Relaxed structures: Bi2O2Te

In Bi2O2Te, one Bi atom in 10 was replaced by Y, Rh or Gd. All runs used one cell of 25 atoms, in which the atoms and the lattice relaxed.

Bi2O2Te (I4/mmm), relaxed in HSE12s:
{"group": "I4/mmm", "cell": {"a": 3.953, "c": 12.742}, "sites": [["Bi", "4e", 0, 0, 0.3453], ["O", "4d", 0, 0.5, 0.25], ["Te", "2a", 0, 0, 0]]}

Y substituting for Bi in Bi2O2Te (I4/mmm), 1 in 10, relaxed in PBEsol:
{"group": "I4", "cell": {"a": 8.853, "c": 12.59}, "sites": [["Bi", "2a", 0, 0, 0.051], ["Bi", "8c", 0.1005, 0.7008, 0.5538], ["Bi", "8c", 0.1005, 0.6999, 0.2483], ["O", "4b", 0, 0.5, 0.1496], ["O", "8c", 0.0991, 0.1981, 0.6519], ["O", "8c", 0.1013, 0.2003, 0.1503], ["Te", "2a", 0, 0, 0.401], ["Te", "8c", 0.0983, 0.7049, 0.8979], ["Y", "2a", 0, 0, 0.7399]]}

Y substituting for Bi in Bi2O2Te (I4/mmm), 1 in 10, relaxed in r2SCAN:
{"group": "I4", "cell": {"a": 8.904, "c": 12.752}, "sites": [["Bi", "2a", 0, 0, 0.2529], ["Bi", "8c", 0.1008, 0.7009, 0.756], ["Bi", "8c", 0.1012, 0.6999, 0.4468], ["O", "4b", 0, 0.5, 0.3496], ["O", "8c", 0.0996, 0.1988, 0.8517], ["O", "8c", 0.1016, 0.2004, 0.3501], ["Te", "2a", 0, 0, 0.601], ["Te", "8c", 0.0981, 0.7058, 0.0971], ["Y", "2a", 0, 0, 0.9402]]}

Y substituting for Bi in Bi2O2Te (I4/mmm), 1 in 10, relaxed in HSE06:
{"group": "I4", "cell": {"a": 8.859, "c": 12.719}, "sites": [["Bi", "2a", 0, 0, 0.053], ["Bi", "8c", 0.1009, 0.7006, 0.5561], ["Bi", "8c", 0.1013, 0.7, 0.2469], ["O", "4b", 0, 0.5, 0.1497], ["O", "8c", 0.0999, 0.1992, 0.6514], ["O", "8c", 0.1016, 0.2004, 0.1501], ["Te", "2a", 0, 0, 0.4011], ["Te", "8c", 0.0982, 0.7058, 0.8972], ["Y", "2a", 0, 0, 0.7396]]}

Y substituting for Bi in Bi2O2Te (I4/mmm), 1 in 10, relaxed in HSE12s:
{"group": "I4", "cell": {"a": 8.829, "c": 12.706}, "sites": [["Bi", "2a", 0, 0, 0.0537], ["Bi", "8c", 0.1008, 0.7005, 0.5567], ["Bi", "8c", 0.1015, 0.7001, 0.2467], ["O", "4b", 0, 0.5, 0.1498], ["O", "8c", 0.1002, 0.1995, 0.6512], ["O", "8c", 0.1017, 0.2004, 0.1501], ["Te", "2a", 0, 0, 0.401], ["Te", "8c", 0.0981, 0.7059, 0.8969], ["Y", "2a", 0, 0, 0.7394]]}

Rh substituting for Bi in Bi2O2Te (I4/mmm), 1 in 10, spin-polarized, relaxed in PBEsol:
{"group": "I4", "cell": {"a": 8.787, "c": 13.356}, "sites": [["Bi", "2a", 0, 0, 0.0731], ["Bi", "8c", 0.096, 0.707, 0.5542], ["Bi", "8c", 0.1108, 0.6914, 0.2382], ["O", "4b", 0, 0.5, 0.1476], ["O", "8c", 0.096, 0.2045, 0.149], ["O", "8c", 0.1087, 0.2133, 0.6346], ["Rh", "2a", 0, 0, 0.8802], ["Te", "2a", 0, 0, 0.4024], ["Te", "8c", 0.0937, 0.7121, 0.8863]]}

Rh substituting for Bi in Bi2O2Te (I4/mmm), 1 in 10, spin-polarized, relaxed in r2SCAN:
{"group": "I4", "cell": {"a": 8.841, "c": 13.624}, "sites": [["Bi", "2a", 0, 0, 0.0731], ["Bi", "8c", 0.0957, 0.7084, 0.5563], ["Bi", "8c", 0.1097, 0.6916, 0.2352], ["O", "4b", 0, 0.5, 0.1491], ["O", "8c", 0.0944, 0.2021, 0.1483], ["O", "8c", 0.1101, 0.2157, 0.6342], ["Rh", "2a", 0, 0, 0.8812], ["Te", "2a", 0, 0, 0.4103], ["Te", "8c", 0.0915, 0.7107, 0.8853]]}

Rh substituting for Bi in Bi2O2Te (I4/mmm), 1 in 10, spin-polarized, relaxed in HSE06:
{"group": "I4", "cell": {"a": 8.792, "c": 13.684}, "sites": [["Bi", "2a", 0, 0, 0.2734], ["Bi", "8c", 0.0954, 0.7088, 0.756], ["Bi", "8c", 0.1087, 0.6916, 0.4341], ["O", "4b", 0, 0.5, 0.3497], ["O", "8c", 0.0933, 0.2012, 0.3486], ["O", "8c", 0.111, 0.2168, 0.8333], ["Rh", "2a", 0, 0, 0.081], ["Te", "2a", 0, 0, 0.6123], ["Te", "8c", 0.0911, 0.7102, 0.0864]]}

Gd substituting for Bi in Bi2O2Te (I4/mmm), 1 in 10, spin-polarized, relaxed in PBEsol:
{"group": "I4", "cell": {"a": 8.86, "c": 12.598}, "sites": [["Bi", "2a", 0, 0, 0.0514], ["Bi", "8c", 0.1003, 0.6999, 0.2478], ["Bi", "8c", 0.1003, 0.7008, 0.5534], ["Gd", "2a", 0, 0, 0.7432], ["O", "4b", 0, 0.5, 0.1497], ["O", "8c", 0.0997, 0.1992, 0.6513], ["O", "8c", 0.1009, 0.2002, 0.1501], ["Te", "2a", 0, 0, 0.4018], ["Te", "8c", 0.0987, 0.7041, 0.8984]]}

Gd substituting for Bi in Bi2O2Te (I4/mmm), 1 in 10, spin-polarized, relaxed in r2SCAN:
{"group": "I4", "cell": {"a": 8.911, "c": 12.767}, "sites": [["Bi", "2a", 0, 0, 0.0535], ["Bi", "8c", 0.1007, 0.6995, 0.2461], ["Bi", "8c", 0.1008, 0.7011, 0.5555], ["Gd", "2a", 0, 0, 0.7437], ["O", "4b", 0, 0.5, 0.1495], ["O", "8c", 0.1, 0.2, 0.6512], ["O", "8c", 0.1013, 0.2002, 0.15], ["Te", "2a", 0, 0, 0.4022], ["Te", "8c", 0.0982, 0.7042, 0.8977]]}

Gd substituting for Bi in Bi2O2Te (I4/mmm), 1 in 10, spin-polarized, relaxed in HSE06:
{"group": "I4", "cell": {"a": 8.87, "c": 12.737}, "sites": [["Bi", "2a", 0, 0, 0.054], ["Bi", "8c", 0.1006, 0.6995, 0.2461], ["Bi", "8c", 0.1009, 0.7009, 0.5555], ["Gd", "2a", 0, 0, 0.7433], ["O", "4b", 0, 0.5, 0.1497], ["O", "8c", 0.1004, 0.2006, 0.6508], ["O", "8c", 0.1011, 0.2001, 0.1501], ["Te", "2a", 0, 0, 0.4024], ["Te", "8c", 0.0984, 0.704, 0.8978]]}

Gd substituting for Bi in Bi2O2Te (I4/mmm), 1 in 10, spin-polarized, relaxed in HSE12s:
{"group": "I4", "cell": {"a": 8.841, "c": 12.727}, "sites": [["Bi", "2a", 0, 0, 0.055], ["Bi", "8c", 0.1006, 0.6993, 0.2457], ["Bi", "8c", 0.101, 0.701, 0.5561], ["Gd", "2a", 0, 0, 0.7433], ["O", "4b", 0, 0.5, 0.1498], ["O", "8c", 0.1008, 0.2011, 0.6505], ["O", "8c", 0.1011, 0.2001, 0.1502], ["Te", "2a", 0, 0, 0.4027], ["Te", "8c", 0.0984, 0.7041, 0.8974]]}
